Relaxed structures from a DFT study of interstitial P in In2O3 (Ia-3)

They can include metastable forms and reference structures, such as a clean host or a free molecule. Learned potentials proposed many of the starting structures, and made any amorphous part.

A periodic cell (In32O48P, charge -3), relaxed in r2SCAN:
81
Lattice="0 0 -10.1568 0 10.1568 0 10.1568 0 0" pbc="T T T"
In 2.561 2.886 -10.149
In 5.085 5.084 -10.144
In 5.157 10.135 -10.145
O 8.816 8.805 -9.318
O 3.763 1.364 -9.247
O 6.516 3.75 -9.186
O 1.452 6.434 -9.205
O 1.58 9.33 -9.041
O 9.199 1.51 -8.916
O 4.221 8.684 -8.861
O 0.978 3.672 -8.834
O 8.819 5.987 -8.804
O 6.07 6.52 -8.816
O 6.497 0.929 -8.709
O 3.753 4.107 -8.721
In 5.144 2.528 -7.973
In 0.022 7.564 -8.018
In 3.041 10.127 -7.738
In 2.197 5.062 -7.614
In 7.264 5.148 -7.609
In 8.085 10.053 -7.571
In 10.029 2.621 -7.325
In 5.109 7.639 -7.253
O 1.404 1.09 -6.876
P 0.431 9.736 -6.754
O 8.697 8.068 -6.638
O 8.773 4.198 -6.501
O 3.697 6.096 -6.534
O 6.368 9.261 -6.477
O 4.105 1.448 -6.446
O 5.997 3.694 -6.426
O 0.967 6.422 -6.437
O 1.368 3.697 -6.06
O 3.664 8.856 -6.071
O 8.599 1.494 -6.019
O 6.392 6.383 -6.009
In 5.078 0.035 -5.087
In 2.535 2.199 -5.139
In 7.529 2.97 -5.062
In 4.976 5.088 -5.097
In 10.126 5.092 -5.083
In 2.449 7.374 -5.14
In 7.508 7.867 -5.013
In 9.868 0.185 -4.601
O 6.483 1.362 -4.068
O 3.607 3.742 -4.119
O 8.698 6.377 -4.06
O 1.463 8.8 -3.934
O 4.051 6.539 -3.764
O 3.729 0.992 -3.679
O 1.024 1.528 -3.725
O 9.158 3.653 -3.739
O 1.317 6.027 -3.682
O 5.989 8.749 -3.732
O 6.352 4.147 -3.639
O 8.7 9.065 -3.513
In 5.047 2.552 -2.87
In 0.028 7.569 -2.851
In 2.867 5.101 -2.567
In 2.246 0.002 -2.508
In 7.207 0.019 -2.5
In 7.937 5.068 -2.527
In 0.01 2.606 -2.182
In 5.07 7.6 -2.218
O 8.838 0.992 -1.51
O 1.351 4.144 -1.423
O 6.412 6.052 -1.422
O 0.963 8.725 -1.354
O 3.8 9.2 -1.44
O 6.045 1.451 -1.316
O 4.102 3.674 -1.343
O 9.198 6.479 -1.344
O 1.454 1.388 -1.013
O 8.724 3.749 -0.979
O 3.666 6.406 -0.988
O 6.52 8.8 -0.981
In 2.577 7.953 -0.069
In 0.03 0.037 -0.043
In 7.628 2.205 -0.002
In 0.014 5.08 -0.014
In 7.648 7.273 -0.014

A periodic cell (In32O48P, charge -1), relaxed in r2SCAN:
81
Lattice="0 0 -10.1568 0 10.1568 0 10.1568 0 0" pbc="T T T"
In 5.048 5.114 -10.147
O 3.777 1.409 -9.226
O 6.486 3.787 -9.201
O 8.777 8.792 -9.236
O 1.408 6.513 -9.122
O 9.103 1.584 -8.971
O 1.593 9.873 -9.015
O 0.978 3.679 -8.836
O 6.057 6.519 -8.808
O 4.125 8.686 -8.847
O 6.432 0.965 -8.72
O 3.735 4.123 -8.731
O 8.793 5.997 -8.715
In 5.13 2.593 -7.979
In 10.037 7.397 -7.746
P 0.622 9.757 -7.687
In 3.301 0.047 -7.63
In 2.21 5.037 -7.605
In 7.243 5.078 -7.598
In 8.004 10.129 -7.641
In 10.047 2.589 -7.365
In 5.093 7.592 -7.256
O 1.387 0.673 -6.64
O 8.787 4.113 -6.496
O 3.72 6.051 -6.497
O 6.374 9.211 -6.525
O 4.131 1.514 -6.375
O 6.039 3.662 -6.405
O 0.968 6.308 -6.331
O 8.993 8.583 -6.21
O 8.777 1.338 -6.05
O 1.382 3.565 -6.094
O 6.467 6.392 -6.023
O 3.682 8.822 -6.027
In 5.102 0.007 -5.057
In 7.594 2.873 -5.082
In 5.044 5.078 -5.059
In 2.507 7.283 -5.086
In 2.556 2.203 -5.032
In 10.154 4.983 -5.014
In 7.508 7.882 -4.962
In 9.981 10.11 -4.912
O 6.505 1.339 -4.11
O 3.62 3.762 -4.093
O 8.71 6.359 -4.071
O 1.366 8.803 -4.103
O 0.951 1.413 -3.824
O 9.148 3.615 -3.746
O 4.082 6.527 -3.736
O 5.994 8.738 -3.71
O 3.738 0.973 -3.65
O 6.392 4.107 -3.648
O 1.325 6.032 -3.628
O 8.758 9.112 -3.502
In 5.059 2.567 -2.875
In 10.148 7.562 -2.85
In 2.192 10.147 -2.559
In 7.219 0.012 -2.53
In 2.878 5.104 -2.521
In 7.92 5.078 -2.523
In 0.021 2.598 -2.235
In 5.044 7.617 -2.177
O 8.765 1.072 -1.56
O 6.023 1.448 -1.352
O 1.339 4.146 -1.418
O 6.388 6.066 -1.421
O 3.725 9.204 -1.416
O 4.101 3.676 -1.334
O 9.17 6.51 -1.309
O 0.944 8.743 -1.319
O 1.405 1.389 -1.08
O 8.733 3.793 -0.995
O 3.622 6.438 -0.953
O 6.505 8.826 -0.964
In 10.004 0.075 -0.193
In 7.563 2.284 -0.063
In 5.12 0.006 -0.026
In 2.536 2.87 -0.019
In 0.016 5.113 -0.008
In 7.615 7.277 0.001
In 2.511 7.986 -0.011

A periodic cell (In32O48P, charge +1), relaxed in r2SCAN:
81
Lattice="0 0 -10.1568 0 10.1568 0 10.1568 0 0" pbc="T T T"
In 7.501 2.135 -10.116
In 2.621 2.898 -10.134
In 0.026 5.171 -10.129
In 10.148 9.995 -10.096
O 3.668 1.333 -9.171
O 6.469 3.72 -9.198
O 1.443 6.437 -9.16
O 8.7 8.75 -9.141
O 9.249 1.457 -8.913
O 0.973 3.652 -8.863
O 6.038 6.486 -8.837
O 4.095 8.717 -8.821
O 6.38 0.924 -8.733
O 3.758 4.123 -8.739
O 8.818 6.054 -8.734
O 1.336 9.142 -8.683
In 5.077 2.534 -7.989
In 10.149 7.597 -7.931
In 7.268 5.074 -7.66
In 7.911 10.101 -7.673
In 2.241 5.107 -7.641
In 2.875 10.138 -7.614
In 0.008 2.537 -7.339
In 5.074 7.603 -7.291
O 8.816 4.114 -6.567
O 1.358 0.997 -6.473
O 4.198 1.375 -6.464
O 6 3.681 -6.463
O 3.757 6.065 -6.5
O 6.415 9.134 -6.51
O 1.021 6.559 -6.419
O 9.155 8.688 -6.411
O 8.62 1.338 -6.27
O 1.466 3.771 -6.129
O 6.535 6.4 -6.071
O 3.655 8.821 -6.054
In 2.742 2.283 -5.254
In 7.53 2.837 -5.255
In 0.037 5.134 -5.202
In 10.053 10.136 -5.173
In 5.13 5.13 -5.073
In 2.563 7.325 -5.056
In 7.609 7.905 -5.06
In 5.115 10.107 -5.078
O 3.785 3.767 -4.153
O 6.561 1.307 -4.132
O 8.761 6.315 -4.118
O 1.415 8.955 -4.099
O 9.374 3.481 -4.034
O 3.804 0.94 -3.697
P 10.068 2.047 -3.683
O 6.556 4.068 -3.705
O 1.351 6.066 -3.681
O 4.104 6.503 -3.74
O 6.052 8.688 -3.735
O 1.506 2.131 -3.589
O 8.792 9.093 -3.647
In 5.126 2.524 -2.919
In 0.023 7.62 -2.892
In 2.861 5.025 -2.574
In 2.282 0.034 -2.53
In 7.968 5.085 -2.533
In 7.269 10.104 -2.53
In 5.065 7.591 -2.198
O 6.412 6.023 -1.45
O 6.004 1.394 -1.363
In 10.099 2.454 -1.368
O 4.122 3.636 -1.381
O 9.188 6.512 -1.353
O 3.745 9.162 -1.43
O 1.347 4.139 -1.325
O 1.001 8.706 -1.348
O 8.668 0.748 -1.176
O 3.634 6.387 -0.989
O 6.467 8.775 -0.96
O 8.608 3.808 -0.891
O 1.531 1.212 -0.831
In 5.074 5.076 -0.034
In 7.591 7.255 -0.014
In 2.559 7.938 -0.005
In 5.054 10.124 -0.011

A periodic cell (In32O48P, charge +3), relaxed in r2SCAN:
81
Lattice="0 0 -10.1568 0 10.1568 0 10.1568 0 0" pbc="T T T"
In 5.137 0 -10.152
In 2.635 3.003 -10.069
In 5.064 5.101 -10.145
In 7.525 7.172 -10.14
P 0.991 0.989 -9.167
O 3.803 1.397 -9.223
O 6.513 3.773 -9.2
O 1.381 6.606 -9.147
O 8.649 8.718 -9.14
O 9.563 1.208 -8.961
O 1.196 9.559 -8.953
O 6.608 1.017 -8.782
O 0.942 3.8 -8.766
O 5.996 6.512 -8.8
O 4.026 8.793 -8.791
O 3.758 4.169 -8.671
O 8.781 6.016 -8.738
In 5.152 2.578 -7.951
In 10.05 7.535 -7.889
In 7.269 5.087 -7.589
In 2.212 5.152 -7.585
In 7.978 10.136 -7.582
In 3.005 0.096 -7.53
In 5.065 7.632 -7.265
In 0.096 2.634 -7.157
O 8.845 4.127 -6.496
O 3.75 6.077 -6.482
O 6.419 9.198 -6.522
O 1.398 0.941 -6.358
O 4.17 1.492 -6.404
O 6.078 3.681 -6.413
O 0.962 6.513 -6.391
O 9.193 8.748 -6.402
O 8.794 1.372 -6.135
O 6.505 6.437 -6.051
O 1.493 3.759 -5.993
O 3.667 8.844 -6.037
In 5.102 0.017 -5.1
In 7.633 2.898 -5.098
In 0.018 5.064 -5.062
In 5.096 5.095 -5.068
In 2.573 7.268 -5.077
In 7.603 7.953 -5.071
In 0.001 0.011 -5.025
In 2.579 2.211 -5.01
O 6.512 1.362 -4.168
O 3.681 3.749 -4.086
O 8.725 6.402 -4.132
O 1.424 8.779 -4.148
O 6.031 8.725 -3.76
O 3.774 0.962 -3.65
O 9.199 3.64 -3.744
O 6.437 4.112 -3.659
O 1.364 5.995 -3.652
O 4.112 6.505 -3.726
O 1.018 1.379 -3.553
O 8.833 9.188 -3.596
In 0.023 7.524 -2.99
In 5.088 2.573 -2.895
In 7.174 0.022 -2.639
In 7.954 5.092 -2.561
In 2.277 10.047 -2.631
In 2.899 5.064 -2.531
In 10.136 2.579 -2.184
In 5.093 7.602 -2.209
O 8.719 1.022 -1.51
O 6.016 1.423 -1.383
O 1.372 4.025 -1.37
O 6.403 6.031 -1.438
O 1.023 8.652 -1.445
O 3.762 9.192 -1.414
O 4.128 3.667 -1.319
O 9.19 6.566 -1.331
O 8.748 3.76 -0.97
O 3.641 6.418 -0.965
O 6.567 8.832 -0.974
O 1.211 1.199 -0.594
In 9.581 9.579 -0.582
In 7.532 2.275 -0.114
In 0.011 5.135 -0.005
In 2.579 7.977 -0.027

A periodic cell (In32O48P, charge +5), relaxed in r2SCAN:
81
Lattice="0 0 -10.1568 0 10.1568 0 10.1568 0 0" pbc="T T T"
In 2.577 2.847 -10.092
In 7.591 7.273 -10.113
In 2.609 7.921 -10.129
In 5.112 10.11 -10.136
In 10.15 5.092 -10.037
O 6.449 3.667 -9.289
O 3.65 1.291 -9.185
O 1.449 6.442 -9.171
O 8.756 8.804 -9.2
O 9.194 1.395 -8.844
O 6.038 6.465 -8.826
O 4.131 8.698 -8.796
O 6.431 0.937 -8.736
O 3.75 4.097 -8.712
O 1.375 9.257 -8.735
O 1.007 3.65 -8.64
O 8.863 6.032 -8.503
In 0.094 7.714 -8.082
In 5.068 2.482 -8.014
In 7.114 4.943 -7.767
In 2.256 5.14 -7.651
In 7.923 10.088 -7.66
In 2.918 10.122 -7.611
In 10.107 2.458 -7.278
In 5.109 7.595 -7.29
O 8.683 3.985 -6.623
O 4.179 1.338 -6.461
O 5.97 3.617 -6.462
O 3.802 6.028 -6.488
O 6.401 9.147 -6.495
O 1.001 6.522 -6.434
O 9.157 8.491 -6.402
O 1.38 0.995 -6.313
O 8.755 1.228 -6.051
O 6.766 6.317 -6.019
O 3.635 8.782 -6.04
In 9.226 5.874 -5.945
O 1.169 3.772 -5.786
In 7.52 2.781 -5.198
In 10.15 9.951 -5.219
In 2.795 2.146 -5.14
In 5.163 5.079 -5.059
In 2.57 7.235 -5.11
In 5.043 10.091 -5.059
In 7.486 8.079 -4.982
P 0.712 3.946 -4.312
O 3.803 3.699 -4.156
O 6.455 1.3 -4.133
O 9.358 3.843 -4.008
O 8.732 6.552 -4.03
O 1.373 8.708 -4.049
O 1.252 5.289 -3.799
O 6.58 4.063 -3.69
O 3.996 6.455 -3.717
O 5.981 8.729 -3.685
O 8.812 9.3 -3.672
O 3.651 0.898 -3.643
O 1.254 2.653 -3.623
In 5.135 2.511 -2.866
In 10.006 7.741 -2.764
In 7.249 0.017 -2.509
In 2.968 4.959 -2.464
In 7.96 5.129 -2.516
In 2.307 10.009 -2.456
In 5.08 7.563 -2.168
In 0.042 2.555 -1.86
O 8.857 0.977 -1.443
O 6.41 6.031 -1.423
O 3.801 9.109 -1.374
O 6.058 1.387 -1.34
O 4.129 3.569 -1.336
O 9.182 6.498 -1.266
O 0.999 8.694 -1.304
O 1.376 4.148 -1.218
O 1.497 1.27 -1.035
O 8.724 3.769 -0.986
O 3.65 6.362 -0.971
O 6.544 8.797 -0.969
In 7.602 2.151 -0.015
In 5.058 5.044 -0.032
In 0.017 10.144 -0.008

A periodic cell (In32O48P, charge +2, atomic moments summing to 0.7 μB), relaxed in r2SCAN:
81
Lattice="0 0 -10.1568 0 10.1568 0 10.1568 0 0" pbc="T T T"
In 7.521 2.151 -10.132
In 2.654 2.9 -10.126
In 0.028 5.187 -10.133
In 2.575 7.942 -10.146
In 0.002 10.009 -10.105
O 3.677 1.326 -9.172
O 6.484 3.727 -9.202
O 1.453 6.431 -9.162
O 8.713 8.767 -9.163
O 9.235 1.444 -8.909
O 0.963 3.631 -8.883
O 6.045 6.495 -8.83
O 4.107 8.724 -8.816
O 6.399 0.939 -8.74
O 3.761 4.123 -8.729
O 8.821 6.046 -8.733
O 1.34 9.155 -8.678
In 5.083 2.53 -7.993
In 0.001 7.587 -7.956
In 7.27 5.079 -7.653
In 7.907 10.096 -7.673
In 2.238 5.099 -7.635
In 2.886 10.141 -7.609
In 0.004 2.53 -7.338
In 5.074 7.604 -7.285
O 4.179 1.388 -6.456
O 5.985 3.685 -6.471
O 8.803 4.091 -6.529
O 3.752 6.06 -6.496
O 6.406 9.147 -6.505
O 1.354 0.986 -6.422
O 1.018 6.556 -6.424
O 9.125 8.636 -6.444
O 8.666 1.306 -6.219
O 1.446 3.756 -6.115
O 6.525 6.395 -6.066
O 3.647 8.819 -6.047
In 7.484 2.821 -5.272
In 2.724 2.285 -5.22
In 0.029 5.149 -5.2
In 10.094 10.018 -5.237
In 5.117 5.125 -5.071
In 2.569 7.307 -5.061
In 7.586 7.9 -5.059
In 5.091 10.109 -5.074
O 6.528 1.312 -4.137
O 3.757 3.766 -4.134
O 8.752 6.315 -4.11
O 1.416 8.936 -4.1
O 9.361 3.466 -3.975
P 9.961 2.022 -3.76
O 3.746 0.965 -3.695
O 6.546 4.067 -3.709
O 1.347 6.063 -3.681
O 4.111 6.509 -3.736
O 6.055 8.705 -3.732
O 8.813 9.11 -3.679
O 1.355 2.074 -3.554
In 5.12 2.529 -2.903
In 0.019 7.611 -2.884
In 2.88 5.056 -2.564
In 7.935 5.11 -2.529
In 2.287 10.144 -2.516
In 7.289 10.119 -2.546
In 5.078 7.603 -2.196
O 6.038 1.394 -1.368
In 0.018 2.505 -1.351
O 4.132 3.646 -1.371
O 6.405 6.04 -1.439
O 3.767 9.163 -1.42
O 8.767 0.839 -1.274
O 1.361 4.152 -1.336
O 9.181 6.516 -1.349
O 1.01 8.703 -1.344
O 3.643 6.397 -0.982
O 6.505 8.799 -0.971
O 1.547 1.222 -0.857
O 8.633 3.8 -0.942
In 5.078 5.087 -0.019
In 7.591 7.265 -0.005
In 5.079 10.125 -0.007

A periodic cell (In32O48P, charge +4, atomic moments summing to 0.7 μB), relaxed in r2SCAN:
81
Lattice="0 0 -10.1568 0 10.1568 0 10.1568 0 0" pbc="T T T"
In 2.571 2.846 -10.092
In 7.592 7.271 -10.112
In 2.604 7.925 -10.129
In 5.11 10.11 -10.135
In 10.148 5.09 -10.039
O 6.45 3.668 -9.29
O 3.651 1.292 -9.185
O 1.446 6.442 -9.173
O 8.753 8.805 -9.198
O 9.193 1.396 -8.848
O 6.035 6.464 -8.827
O 4.13 8.698 -8.796
O 6.432 0.936 -8.735
O 3.749 4.096 -8.713
O 1.373 9.258 -8.733
O 1.007 3.651 -8.645
O 8.858 6.032 -8.515
In 0.091 7.716 -8.076
In 5.071 2.483 -8.015
In 7.117 4.946 -7.766
In 2.255 5.143 -7.653
In 7.928 10.089 -7.653
In 2.915 10.124 -7.609
In 10.11 2.455 -7.282
In 5.107 7.594 -7.287
O 8.684 3.978 -6.629
O 4.19 1.336 -6.463
O 5.97 3.62 -6.462
O 3.801 6.027 -6.487
O 6.401 9.147 -6.494
O 1.005 6.523 -6.44
O 9.161 8.502 -6.396
O 1.387 1.009 -6.325
O 8.757 1.231 -6.048
O 6.754 6.321 -6.023
O 3.634 8.783 -6.04
In 9.231 5.87 -5.942
O 1.172 3.782 -5.789
In 7.52 2.777 -5.2
In 0.001 9.961 -5.203
In 2.801 2.15 -5.147
In 5.167 5.085 -5.057
In 2.568 7.234 -5.108
In 5.044 10.088 -5.057
In 7.489 8.075 -4.98
P 0.718 3.954 -4.315
O 3.807 3.703 -4.157
O 6.459 1.295 -4.13
O 9.365 3.839 -4.008
O 8.722 6.541 -4.024
O 1.377 8.697 -4.043
O 1.251 5.3 -3.802
O 6.581 4.056 -3.689
O 3.999 6.453 -3.713
O 5.978 8.725 -3.685
O 8.809 9.287 -3.663
O 3.657 0.903 -3.645
O 1.273 2.671 -3.623
In 5.135 2.509 -2.868
In 10.012 7.729 -2.763
In 7.25 0.01 -2.507
In 2.966 4.961 -2.463
In 7.957 5.127 -2.514
In 2.299 10.011 -2.465
In 5.076 7.563 -2.167
In 0.039 2.55 -1.875
O 8.854 0.974 -1.443
O 6.405 6.028 -1.423
O 3.796 9.113 -1.377
O 6.057 1.385 -1.338
O 4.127 3.567 -1.335
O 9.179 6.494 -1.262
O 0.997 8.692 -1.298
O 1.374 4.149 -1.222
O 1.495 1.273 -1.034
O 8.722 3.763 -0.992
O 3.647 6.363 -0.967
O 6.537 8.794 -0.965
In 7.604 2.15 -0.016
In 5.055 5.045 -0.03
In 0.015 10.143 -0.008

A periodic cell (In64O96P, charge +3), relaxed in r2SCAN:
161
Lattice="-10.1568 -10.1568 0 -10.1568 0 -10.1568 0 -10.1568 -10.1568" pbc="T T T"
In -15.248 -15.248 -20.309
P -19.353 -19.355 -19.349
O -11.683 -11.622 -19.302
O -14.304 -13.849 -18.948
O -16.565 -16.179 -18.839
In -13.048 -15.261 -17.746
In -12.347 -10.197 -17.749
In -15.229 -12.692 -17.415
In -10.082 -7.553 -17.327
O -16.558 -14.258 -16.652
O -13.879 -11.129 -16.658
O -16.178 -18.838 -16.565
O -14.258 -16.651 -16.557
O -11.108 -11.576 -16.586
O -8.778 -9.244 -16.577
O -11.539 -8.8 -16.317
O -18.838 -16.565 -16.178
O -13.795 -13.886 -16.198
In -17.746 -13.049 -15.261
In -15.248 -20.309 -15.247
In -12.691 -17.415 -15.229
In -20.309 -15.248 -15.248
In -15.221 -15.221 -15.221
In -10.147 -15.239 -15.205
In -12.696 -12.36 -15.206
In -10.14 -10.164 -15.197
In -15.205 -10.148 -15.239
In -7.604 -7.956 -15.183
O -13.848 -18.947 -14.303
O -16.652 -16.558 -14.258
O -13.769 -8.817 -14.285
O -11.565 -13.883 -14.249
O -8.718 -11.508 -14.235
O -11.128 -16.658 -13.879
O -16.198 -13.796 -13.886
O -14.249 -11.565 -13.883
O -9.186 -8.729 -13.867
O -11.116 -6.516 -13.91
O -13.886 -16.198 -13.795
O -18.948 -14.304 -13.848
O -8.818 -14.286 -13.769
O -11.486 -11.119 -13.816
O -6.414 -9.193 -13.801
In -15.261 -17.746 -13.048
In -10.139 -12.689 -13.009
In -3.011 -10.148 -12.799
In -17.415 -15.23 -12.691
In -12.359 -15.206 -12.695
In -7.945 -10.152 -12.666
In -13.011 -10.139 -12.688
In -12.356 -5.095 -12.709
In -15.206 -12.696 -12.359
In -5.095 -12.709 -12.356
In -10.197 -17.75 -12.346
In -10.141 -7.603 -12.339
O -11.622 -19.303 -11.68
O -13.883 -14.249 -11.564
O -19.303 -11.68 -11.622
O -16.587 -11.109 -11.576
O -6.385 -11.135 -11.569
O -11.474 -9.174 -11.562
O -8.805 -6.013 -11.565
O -8.8 -16.318 -11.539
O -11.119 -13.817 -11.486
O -9.174 -11.562 -11.473
O -14.237 -8.718 -11.508
O -4.173 -8.745 -11.523
O -6.036 -6.482 -11.483
O -11.135 -3.577 -11.491
O -11.576 -16.587 -11.108
O -16.658 -13.879 -11.128
O -6.516 -13.911 -11.116
O -13.817 -11.487 -11.119
O -3.578 -11.492 -11.135
O -8.702 -8.791 -11.101
O -11.57 -6.386 -11.134
In -2.651 -7.898 -10.267
In -17.75 -12.347 -10.197
In -15.198 -10.14 -10.164
In -12.668 -7.945 -10.152
In -10.142 -5.052 -10.172
In -7.553 -17.328 -10.083
In -15.239 -15.205 -10.147
In -10.165 -15.199 -10.139
In -12.689 -13.011 -10.138
In -7.603 -12.34 -10.141
In -5.052 -10.173 -10.142
In -10.131 -10.131 -10.131
In -7.594 -7.258 -10.136
In -12.8 -3.011 -10.148
O -8.729 -13.869 -9.185
O -11.562 -11.474 -9.174
O -16.579 -8.777 -9.243
O -6.433 -8.8 -9.17
O -13.801 -6.414 -9.192
O -3.657 -6.393 -9.191
O -8.779 -3.572 -9.147
O -0.623 -8.99 -8.987
O -8.992 -0.626 -8.988
O -9.243 -16.58 -8.778
O -14.287 -13.769 -8.817
O -6.013 -11.566 -8.805
O -16.319 -11.539 -8.799
O -3.572 -9.147 -8.779
O -11.102 -8.703 -8.791
O -9.171 -6.433 -8.799
O -11.509 -14.236 -8.718
O -8.791 -11.102 -8.702
O -13.868 -9.185 -8.728
O -6.414 -6.017 -8.719
O -11.523 -4.172 -8.745
In -15.183 -7.603 -7.955
In -5.06 -7.595 -7.951
In -10.152 -12.668 -7.945
In -10.267 -2.649 -7.898
In -7.956 -15.184 -7.603
In -17.328 -10.082 -7.552
In -12.339 -10.142 -7.603
In -7.257 -10.137 -7.594
In -7.952 -5.06 -7.595
In -2.883 -5.047 -7.613
In -10.137 -7.595 -7.258
In -5.098 -2.533 -7.273
O -13.91 -11.117 -6.516
O -11.483 -6.037 -6.481
O -1.331 -6.046 -6.513
O -6.428 -4.091 -6.486
O -9.193 -13.802 -6.414
O -11.134 -11.57 -6.385
O -8.799 -9.171 -6.432
O -6.017 -8.72 -6.414
O -4.091 -6.485 -6.428
O -9.191 -3.656 -6.393
O -3.666 -3.73 -6.051
O -6.481 -11.484 -6.036
O -11.566 -8.805 -6.013
O -8.719 -6.415 -6.017
O -6.513 -1.332 -6.046
In -12.709 -12.356 -5.095
In -10.173 -10.142 -5.051
In -7.595 -7.952 -5.059
In -2.533 -7.273 -5.098
In -5.075 -5.075 -5.075
In -7.614 -2.883 -5.047
O -8.745 -11.524 -4.173
O -6.486 -6.428 -4.091
O -1.448 -3.767 -4.14
O -4.14 -1.448 -3.767
O -6.394 -9.191 -3.656
O -3.73 -6.051 -3.666
O -6.051 -3.667 -3.73
O -11.492 -11.135 -3.578
O -9.148 -8.78 -3.571
In -10.148 -12.799 -3.011
In -5.047 -7.614 -2.883
In -7.897 -10.268 -2.65
In -7.274 -5.098 -2.533
O -3.767 -4.14 -1.448
O -6.045 -6.514 -1.331
O -8.987 -8.988 -0.619
In -0.61 -0.61 -0.609

A periodic cell (In64O96P, charge +5), relaxed in r2SCAN:
161
Lattice="-10.1568 -10.1568 0 -10.1568 0 -10.1568 0 -10.1568 -10.1568" pbc="T T T"
In -10.155 -10.139 -20.27
O -11.562 -11.502 -19.314
O -16.564 -16.205 -18.867
O -14.259 -13.825 -18.936
In -12.39 -10.199 -17.773
In -13.022 -15.248 -17.737
In -15.221 -12.696 -17.412
In -10.215 -7.652 -17.435
O -16.122 -18.935 -16.624
O -14.256 -16.666 -16.563
O -16.604 -14.284 -16.641
O -11.163 -11.63 -16.572
O -13.901 -11.136 -16.621
O -8.777 -9.091 -16.498
O -13.825 -13.899 -16.172
O -11.547 -8.83 -16.15
O -19.186 -16.519 -15.95
In -17.782 -13.053 -15.278
In -10.179 -10.273 -15.323
In -7.374 -7.992 -15.311
In -12.68 -17.438 -15.216
In -15.203 -15.223 -15.217
In -10.136 -15.23 -15.185
In -12.716 -12.379 -15.189
In -15.259 -10.177 -15.21
In -5.089 -10.162 -15.21
P -9.476 -6.197 -14.478
O -13.842 -18.963 -14.256
O -16.581 -16.583 -14.32
O -13.826 -8.825 -14.266
O -11.562 -13.88 -14.202
O -8.725 -11.346 -14.227
O -10.985 -6.29 -14.178
O -19.094 -15.014 -13.97
O -11.109 -16.665 -13.851
O -16.365 -13.83 -13.866
O -14.279 -11.608 -13.875
O -13.875 -16.191 -13.783
O -8.788 -14.191 -13.759
O -11.475 -11.089 -13.803
O -6.487 -9.193 -13.793
O -8.942 -7.496 -13.796
In -15.194 -17.762 -13.017
In -10.171 -12.687 -12.981
In -13.051 -10.163 -12.695
In -12.37 -4.993 -12.686
In -17.367 -15.3 -12.628
In -12.346 -15.238 -12.649
In -7.845 -10.252 -12.605
In -2.91 -10.102 -12.633
In -10.14 -17.782 -12.325
In -15.266 -12.693 -12.343
In -5.051 -12.72 -12.303
In -10.134 -7.583 -12.016
O -13.92 -14.256 -11.574
O -16.588 -11.138 -11.554
O -11.465 -9.169 -11.609
O -11.495 -19.332 -11.543
O -8.812 -16.196 -11.509
O -9.156 -11.595 -11.474
O -6.348 -11.158 -11.525
O -14.244 -8.735 -11.5
O -4.13 -8.73 -11.464
O -6.058 -6.543 -11.493
O -11.121 -3.646 -11.479
O -11.141 -13.798 -11.403
O -19.348 -11.564 -11.441
O -8.793 -5.975 -11.432
O -8.665 -8.848 -11.193
O -11.613 -6.369 -11.186
O -11.571 -16.566 -11.06
O -16.693 -13.897 -11.122
O -6.485 -13.912 -11.1
O -13.811 -11.487 -11.124
O -3.624 -11.496 -11.095
In -15.236 -10.156 -10.154
In -10.15 -10.157 -10.172
In -12.718 -7.963 -10.15
In -5.124 -5.068 -10.181
In -7.599 -17.432 -10.138
In -10.176 -15.243 -10.096
In -12.722 -13.017 -10.142
In -7.558 -12.363 -10.139
In -17.77 -12.344 -10.111
In -5.045 -10.172 -10.102
In -2.543 -7.972 -10.146
In -7.6 -7.268 -10.087
In -15.216 -5.087 -10.135
In -10.146 -5.026 -10.07
In -12.705 -2.871 -10.093
O -3.748 -6.465 -9.268
O -8.742 -13.863 -9.212
O -11.586 -11.469 -9.197
O -16.645 -8.805 -9.167
O -6.522 -8.836 -9.181
O -13.773 -6.41 -9.184
O -8.707 -3.712 -9.119
O -11.106 -8.716 -8.851
O -14.294 -13.797 -8.832
O -16.197 -11.578 -8.801
O -6.038 -11.585 -8.776
O -8.774 -11.065 -8.775
O -0.994 -8.746 -8.78
O -9.189 -6.505 -8.769
O -9.154 -16.625 -8.653
O -13.883 -9.196 -8.738
O -3.741 -9.177 -8.693
O -6.424 -6.028 -8.71
O -11.492 -4.103 -8.694
O -8.826 -0.928 -8.658
O -11.473 -14.249 -8.518
In -10.091 -12.564 -8.081
In -15.183 -7.607 -7.981
In -5.139 -7.649 -7.959
In -10.135 -2.548 -7.925
In -3.065 -5.164 -7.77
In -7.924 -15.142 -7.693
In -17.413 -10.158 -7.62
In -12.36 -10.151 -7.625
In -7.264 -10.151 -7.585
In -7.933 -5.073 -7.553
In -5.072 -2.526 -7.276
In -10.157 -7.625 -7.246
O -1.496 -6.127 -6.634
O -9.19 -13.78 -6.47
O -13.919 -11.12 -6.504
O -8.828 -9.216 -6.473
O -11.481 -6.056 -6.457
O -6.338 -4.08 -6.472
O -11.134 -11.737 -6.379
O -6.062 -8.746 -6.39
O -4.199 -6.494 -6.442
O -9.149 -3.634 -6.357
O -11.593 -8.869 -6.056
In -11.103 -14.401 -5.952
O -6.525 -11.511 -6.027
O -8.716 -6.421 -6.001
O -3.406 -3.79 -6.031
O -6.513 -1.326 -6.024
In -2.657 -7.328 -5.181
In -10.148 -10.184 -5.081
In -12.815 -12.182 -4.995
In -7.611 -7.961 -5.036
In -5.041 -5.058 -5.045
In -7.591 -2.858 -5.036
O -6.453 -6.412 -4.078
O -8.808 -11.695 -4.042
O -1.45 -3.593 -4.047
O -9.184 -8.805 -3.711
O -3.604 -6.063 -3.688
O -6.007 -3.646 -3.719
O -4.168 -1.369 -3.672
O -11.544 -11.019 -3.644
O -6.423 -9.204 -3.623
In -5.073 -7.62 -2.861
In -10.308 -12.538 -2.769
In -7.957 -10.165 -2.501
In -7.268 -5.081 -2.506
O -3.727 -4.101 -1.393
O -6.024 -6.506 -1.319
O -8.731 -8.809 -0.928
